Relaxed structures: AlBNP

In AlBNP, every P atom was replaced by As or Sb. Each began in the structure of AlBNP, and the atoms and the lattice relaxed within its symmetry.

AlBNSb (P-6m2), unstable to distortion according to a learned potential, relaxed in PBE+D3(BJ) (GPAW):
{"group": "P-6m2", "cell": {"a": 3.466, "c": 6.174}, "sites": [["Al", "1b", 0, 0, 0.5], ["B", "1a", 0, 0, 0], ["N", "1f", "2/3", "1/3", 0.5], ["Sb", "1c", "1/3", "2/3", 0]]}

AlBNAs (P-6m2), held on the lattice of AlBNP, relaxed in PBE+D3(BJ) (GPAW):
{"group": "P-6m2", "cell": {"a": 3.163, "c": 6.493}, "sites": [["Al", "1b", 0, 0, 0.5], ["As", "1c", "1/3", "2/3", 0], ["B", "1a", 0, 0, 0], ["N", "1f", "2/3", "1/3", 0.5]]}
